Relaxed structures: Ni3Pd3InSn

Biaxial strain was applied to Ni3Pd3InSn in the (010) plane. Positive strain is tensile. Indices refer to the conventional cell of the ordered crystal (Pm). On the hexagonal axes of the simpler crystal in which Ni and Pd aren't told apart, (010) is of the type {0001}. The atoms and the rest of the lattice relaxed, so that the only stress is the imposed one.

Ni3Pd3InSn (Pm), -1% biaxial strain in the (010) plane, relaxed in r2SCAN (VASP):
{"group": "Pm", "cell": {"a": 5.435, "b": 4.431, "c": 5.459, "beta": 119.69}, "sites": [["In", "1a", 0.0014, 0, 0.9934], ["Ni", "1a", 0.9841, 0, 0.4978], ["Ni", "1b", 0.351, 0.5, 0.1793], ["Ni", "1b", 0.8297, 0.5, 0.6524], ["Pd", "1a", 0.497, 0, 0.0031], ["Pd", "1a", 0.5015, 0, 0.497], ["Pd", "1b", 0.8435, 0.5, 0.1754], ["Sn", "1b", 0.3253, 0.5, 0.6683]]}

Ni3Pd3InSn (Pm), -1% biaxial strain in the (010) plane, relaxed in PBEsol (VASP):
{"group": "Pm", "cell": {"a": 5.4, "b": 4.404, "c": 5.419, "beta": 119.65}, "sites": [["In", "1a", 0.0017, 0, 0.9938], ["Ni", "1a", 0.985, 0, 0.4972], ["Ni", "1b", 0.3496, 0.5, 0.1784], ["Ni", "1b", 0.8291, 0.5, 0.6532], ["Pd", "1a", 0.498, 0, 0.0036], ["Pd", "1a", 0.5023, 0, 0.4969], ["Pd", "1b", 0.8419, 0.5, 0.1755], ["Sn", "1b", 0.3257, 0.5, 0.668]]}

Ni3Pd3InSn (Pm), +1% biaxial strain in the (010) plane, relaxed in r2SCAN (VASP):
{"group": "Pm", "cell": {"a": 5.545, "b": 4.355, "c": 5.569, "beta": 119.69}, "sites": [["In", "1a", 0.0029, 0, 0.9919], ["Ni", "1a", 0.9816, 0, 0.4991], ["Ni", "1b", 0.354, 0.5, 0.1819], ["Ni", "1b", 0.8284, 0.5, 0.6481], ["Pd", "1a", 0.4969, 0, 0.0039], ["Pd", "1a", 0.5022, 0, 0.4981], ["Pd", "1b", 0.8457, 0.5, 0.1766], ["Sn", "1b", 0.3215, 0.5, 0.6671]]}

Ni3Pd3InSn (Pm), +1% biaxial strain in the (010) plane, relaxed in PBEsol (VASP):
{"group": "Pm", "cell": {"a": 5.509, "b": 4.33, "c": 5.528, "beta": 119.65}, "sites": [["In", "1a", 0.0031, 0, 0.9926], ["Ni", "1a", 0.9826, 0, 0.4983], ["Ni", "1b", 0.3524, 0.5, 0.1808], ["Ni", "1b", 0.8281, 0.5, 0.6493], ["Pd", "1a", 0.4978, 0, 0.0044], ["Pd", "1a", 0.5032, 0, 0.4978], ["Pd", "1b", 0.8438, 0.5, 0.1766], ["Sn", "1b", 0.3223, 0.5, 0.6669]]}

Ni3Pd3InSn (Pm), +2% biaxial strain in the (010) plane, relaxed in r2SCAN (VASP):
{"group": "Pm", "cell": {"a": 5.6, "b": 4.317, "c": 5.624, "beta": 119.69}, "sites": [["In", "1a", 0.0039, 0, 0.991], ["Ni", "1a", 0.9803, 0, 0.4997], ["Ni", "1b", 0.3557, 0.5, 0.1836], ["Ni", "1b", 0.8277, 0.5, 0.6456], ["Pd", "1a", 0.4968, 0, 0.0042], ["Pd", "1a", 0.5028, 0, 0.4989], ["Pd", "1b", 0.847, 0.5, 0.1772], ["Sn", "1b", 0.3192, 0.5, 0.6664]]}

Ni3Pd3InSn (Pm), +2% biaxial strain in the (010) plane, relaxed in PBEsol (VASP):
{"group": "Pm", "cell": {"a": 5.564, "b": 4.293, "c": 5.583, "beta": 119.65}, "sites": [["In", "1a", 0.0039, 0, 0.9918], ["Ni", "1a", 0.9813, 0, 0.4988], ["Ni", "1b", 0.3539, 0.5, 0.1822], ["Ni", "1b", 0.8274, 0.5, 0.6472], ["Pd", "1a", 0.4979, 0, 0.0048], ["Pd", "1a", 0.5037, 0, 0.4984], ["Pd", "1b", 0.8449, 0.5, 0.1774], ["Sn", "1b", 0.3203, 0.5, 0.6662]]}

Ni3Pd3InSn (Pm), +2% biaxial strain in the (010) plane, other dimensions held, relaxed in r2SCAN (VASP):
{"group": "Pm", "cell": {"a": 5.6, "b": 4.393, "c": 5.624, "beta": 119.69}, "sites": [["In", "1a", 0.003, 0, 0.9921], ["Ni", "1a", 0.9797, 0, 0.499], ["Ni", "1b", 0.357, 0.5, 0.1841], ["Ni", "1b", 0.8277, 0.5, 0.6457], ["Pd", "1a", 0.4961, 0, 0.0036], ["Pd", "1a", 0.5023, 0, 0.4985], ["Pd", "1b", 0.8466, 0.5, 0.1767], ["Sn", "1b", 0.3209, 0.5, 0.6671]]}

Ni3Pd3InSn (Pm), +2% biaxial strain in the (010) plane, other dimensions held, relaxed in PBEsol (VASP):
{"group": "Pm", "cell": {"a": 5.564, "b": 4.367, "c": 5.583, "beta": 119.65}, "sites": [["In", "1a", 0.0031, 0, 0.9927], ["Ni", "1a", 0.9808, 0, 0.4981], ["Ni", "1b", 0.355, 0.5, 0.1826], ["Ni", "1b", 0.8274, 0.5, 0.6472], ["Pd", "1a", 0.4973, 0, 0.0043], ["Pd", "1a", 0.5032, 0, 0.4981], ["Pd", "1b", 0.8446, 0.5, 0.1768], ["Sn", "1b", 0.3219, 0.5, 0.6669]]}
